Relaxed structures: GaAl3N4

The amount of Pb in strained GaAl3N4 was varied, by putting it in place of one Al atom (site 2 of 3) in cells of 32 and 16 atoms. In each cell the atoms and the lattice normal to the strained plane relaxed.

GaAl3N4 (Cm), under +2.4% of biaxial strain in the (001) plane ({10-11} on the underlying hexagonal axes), relaxed in PBEsol (VASP):
{"group": "Cm", "cell": {"a": 11.386, "b": 3.205, "c": 5.379, "beta": 116.14}, "sites": [["Al", "2a", 0.001, 0.5, 0.1701], ["Al", "2a", 0.2499, 0, 0.5838], ["Al", "2a", 0.4989, 0.5, 0.6667], ["Ga", "2a", 0.249, 0.5, 0.0826], ["N", "2a", 0.0561, 0.5, 0.8845], ["N", "2a", 0.061, 0, 0.3905], ["N", "2a", 0.3106, 0.5, 0.4857], ["N", "2a", 0.3135, 0, 0.9761]]}

Pb substituting for Al (site 2 of 3) in GaAl3N4 (Cm), under +2.4% of biaxial strain in the (001) plane ({10-11} on the underlying hexagonal axes), 8.33% Pb, relaxed in PBEsol (VASP):
32
Lattice="1.6841 3.7836 4.7853 3.3749 -2.4003 4.7853 7.9332 5.4922 -4.7916" pbc="T T T"
N 6.031 4.972 -1.655
N 3.614 2.884 -1.333
N 9.086 5.807 -1.292
Al 7.428 5.354 -0.389
N 2.504 0.685 0.635
N 7.722 3.769 0.675
N 6.875 6.868 0.675
N 10.874 4.603 1.048
N 10.013 7.754 1.048
N 4.736 4.618 1.081
N 5.586 1.527 1.21
Al 0.891 0.244 1.583
Al 6.067 3.305 1.59
Al 11.256 6.401 1.652
Ga 9.202 4.134 1.943
Ga 8.334 7.307 1.943
Ga 3.866 1.057 2.01
N 8.951 5.771 2.934
N 4.149 -0.525 3.108
N 3.305 2.563 3.108
N 6.262 3.14 3.452
N 11.674 6.515 3.527
Pb 6.925 5.216 3.849
Al 2.532 -0.97 3.985
Al 1.686 2.123 3.985
Al 7.727 2.113 3.992
Al 5.469 -0.118 4.414
Al 4.648 2.884 4.414
Al 10.051 6.071 4.408
N 4.945 1.352 5.51
Al 8.589 4.025 6.376
Ga 6.385 1.746 6.784

Pb substituting for Al (site 2 of 3) in GaAl3N4 (Cm), under +2.4% of biaxial strain in the (001) plane ({10-11} on the underlying hexagonal axes), 16.7% Pb, relaxed in PBEsol (VASP):
16
Lattice="-3.5566 0.6835 4.9059 -5.2314 -3.0919 0.018 3.3655 -2.4085 4.8958" pbc="T T T"
Al -4.399 -2.891 1.684
Ga -1.315 -2.083 2.048
N -1.583 -0.444 3.033
N -4.11 -2.96 3.559
Pb -3.546 -0.896 4.02
Al -2.734 -4.087 4.095
Al -5.7 -3.265 4.536
Al 0.219 -3.242 4.537
N -6.304 -1.747 5.604
N -0.248 -1.731 5.638
N -2.317 -3.956 5.978
N -3.168 -0.905 6.168
Al -1.866 -2.171 6.561
Ga -4.003 -4.408 6.912
N -4.654 -2.984 8.114
N -1.872 -1.92 8.434
